Ta4V5WC5 (P3m1)

The starting structure is that of Ta2C (P-3m1), with 1/2 of the Ta replaced by V and 1/10 of the Ta replaced by W in one ordered arrangement.

Our DFT code relaxed the cell in r2SCAN, with our DFT code's soft PAW datasets, plane waves to 500 eV, Gaussian smearing of 0.1 eV. A copy was also relaxed with PBEsol (our DFT code), the machine-learned potential PET-OMAD-S and the hybrid HSE06 (our DFT code).

Computing times, on virtual CPUs of a shared AMD EPYC server
Method | k-points | One run
r2SCAN (our DFT code) | 13×13×2 | 2.1 min on 1 CPU
r2SCAN (VASP) | 13×13×2 | not given
PBEsol (our DFT code) | 13×13×2 | 64 s on 1 CPU
r2SCAN+D3(BJ)-ATM (our DFT code) | 13×13×2 | 77 s on 1 CPU
HSE06 (our DFT code) | 12×12×2 | 76 s on 8 CPUs
HSEsol (our DFT code) | 12×12×2 | 2.9 min on 8 CPUs
PET-OMAD-S | n/a | under 1 s on 1 CPU
One run is the wall time to compute the 15-atom cell from scratch, at fixed geometry with those k-points, plus any analysis of its bands, orbitals and charges, which differs between methods.

The formation energy's elemental references include diamond-cubic C. HSE06 tends to make a metal's bands too wide and its moments too large, so a GGA is often nearer to measurement. The density of states is a broadened average over interpolated bands, and can be 20% or more from the value at the Fermi level itself.

The crystal is trigonal, P3m1 (No. 156), with a = 3.009 Å, c = 23.392 Å. Its sites are C 1a (0, 0, 0.9963), 1a (0, 0, 0.1912), 1a (0, 0, 0.3926), 1a (0, 0, 0.6080), 1a (0, 0, 0.8097); V 1c (2/3, 1/3, 0.1444), 1b (1/3, 2/3, 0.2379), 1c (2/3, 1/3, 0.7628), 1b (1/3, 2/3, 0.8563), 1c (2/3, 1/3, 0.9508); Ta 1c (2/3, 1/3, 0.3378), 1b (1/3, 2/3, 0.4475), 1c (2/3, 1/3, 0.5531), 1b (1/3, 2/3, 0.6629); W 1b (1/3, 2/3, 0.0486).

Property | Method and value
Formation energy (eV/atom) | r2SCAN gives −0.558, PBEsol gives −0.508, PET-OMAD-S gives −0.510, HSE06 gives −0.591
Bulk modulus (GPa) | PBEsol gives 253, PET-OMAD-S gives 234
Density of states within 0.4 eV of E_F (states/eV per atom) | r2SCAN gives 0.41, PBEsol gives 0.47, HSE06 gives 0.30
Shear modulus (GPa) | PBEsol gives 139, PET-OMAD-S gives 102

At 0 K, PBEsol finds no imaginary vibration at the zone centre.